Relaxed structures: Hf3Nb2N5

Hydrostatic pressure was applied to Hf3Nb2N5. The atoms and the lattice relaxed at each pressure.

Hf3Nb2N5 (R-3m), unstable to distortion according to a learned potential, relaxed in LDA (SIESTA):
{"group": "R-3m", "cell": {"a": 3.126, "c": 38.442}, "sites": [["Hf", "3b", 0, 0, 0.5], ["Hf", "6c", 0, 0, 0.0986], ["N", "3a", 0, 0, 0], ["N", "6c", 0, 0, 0.2008], ["N", "6c", 0, 0, 0.3993], ["Nb", "6c", 0, 0, 0.3001]]}

Hf3Nb2N5 (R-3m), at 3 GPa, relaxed in r2SCAN (VASP):
{"group": "R-3m", "cell": {"a": 3.147, "c": 38.731}, "sites": [["Hf", "3b", 0, 0, 0.5], ["Hf", "6c", 0, 0, 0.0986], ["N", "3a", 0, 0, 0], ["N", "6c", 0, 0, 0.2008], ["N", "6c", 0, 0, 0.3998], ["Nb", "6c", 0, 0, 0.3]]}

Hf3Nb2N5 (R-3m), at 3 GPa, relaxed in PBEsol (VASP):
{"group": "R-3m", "cell": {"a": 3.129, "c": 38.477}, "sites": [["Hf", "3b", 0, 0, 0.5], ["Hf", "6c", 0, 0, 0.0985], ["N", "3a", 0, 0, 0], ["N", "6c", 0, 0, 0.2009], ["N", "6c", 0, 0, 0.399], ["Nb", "6c", 0, 0, 0.3003]]}

Hf3Nb2N5 (R-3m), at 3 GPa, relaxed in LDA (SIESTA):
{"group": "R-3m", "cell": {"a": 3.116, "c": 38.333}, "sites": [["Hf", "3b", 0, 0, 0.5], ["Hf", "6c", 0, 0, 0.0987], ["N", "3a", 0, 0, 0], ["N", "6c", 0, 0, 0.2008], ["N", "6c", 0, 0, 0.3992], ["Nb", "6c", 0, 0, 0.3002]]}

Hf3Nb2N5 (R-3m), at 6 GPa, relaxed in r2SCAN (VASP):
{"group": "R-3m", "cell": {"a": 3.137, "c": 38.61}, "sites": [["Hf", "3b", 0, 0, 0.5], ["Hf", "6c", 0, 0, 0.0986], ["N", "3a", 0, 0, 0], ["N", "6c", 0, 0, 0.2008], ["N", "6c", 0, 0, 0.3997], ["Nb", "6c", 0, 0, 0.3]]}

Hf3Nb2N5 (R-3m), at 6 GPa, relaxed in PBEsol (VASP):
{"group": "R-3m", "cell": {"a": 3.119, "c": 38.362}, "sites": [["Hf", "3b", 0, 0, 0.5], ["Hf", "6c", 0, 0, 0.0986], ["N", "3a", 0, 0, 0], ["N", "6c", 0, 0, 0.2009], ["N", "6c", 0, 0, 0.399], ["Nb", "6c", 0, 0, 0.3003]]}

Hf3Nb2N5 (R-3m), at 6 GPa, relaxed in LDA (SIESTA):
{"group": "R-3m", "cell": {"a": 3.107, "c": 38.217}, "sites": [["Hf", "3b", 0, 0, 0.5], ["Hf", "6c", 0, 0, 0.0987], ["N", "3a", 0, 0, 0], ["N", "6c", 0, 0, 0.2008], ["N", "6c", 0, 0, 0.3992], ["Nb", "6c", 0, 0, 0.3002]]}

Hf3Nb2N5 (R-3m), at 12 GPa, relaxed in r2SCAN (VASP):
{"group": "R-3m", "cell": {"a": 3.119, "c": 38.381}, "sites": [["Hf", "3b", 0, 0, 0.5], ["Hf", "6c", 0, 0, 0.0986], ["N", "3a", 0, 0, 0], ["N", "6c", 0, 0, 0.2008], ["N", "6c", 0, 0, 0.3997], ["Nb", "6c", 0, 0, 0.3]]}

Hf3Nb2N5 (R-3m), at 12 GPa, relaxed in PBEsol (VASP):
{"group": "R-3m", "cell": {"a": 3.101, "c": 38.144}, "sites": [["Hf", "3b", 0, 0, 0.5], ["Hf", "6c", 0, 0, 0.0986], ["N", "3a", 0, 0, 0], ["N", "6c", 0, 0, 0.2009], ["N", "6c", 0, 0, 0.399], ["Nb", "6c", 0, 0, 0.3003]]}

Hf3Nb2N5 (R-3m), at 12 GPa, relaxed in LDA (SIESTA):
{"group": "R-3m", "cell": {"a": 3.089, "c": 38.004}, "sites": [["Hf", "3b", 0, 0, 0.5], ["Hf", "6c", 0, 0, 0.0987], ["N", "3a", 0, 0, 0], ["N", "6c", 0, 0, 0.2008], ["N", "6c", 0, 0, 0.3992], ["Nb", "6c", 0, 0, 0.3002]]}
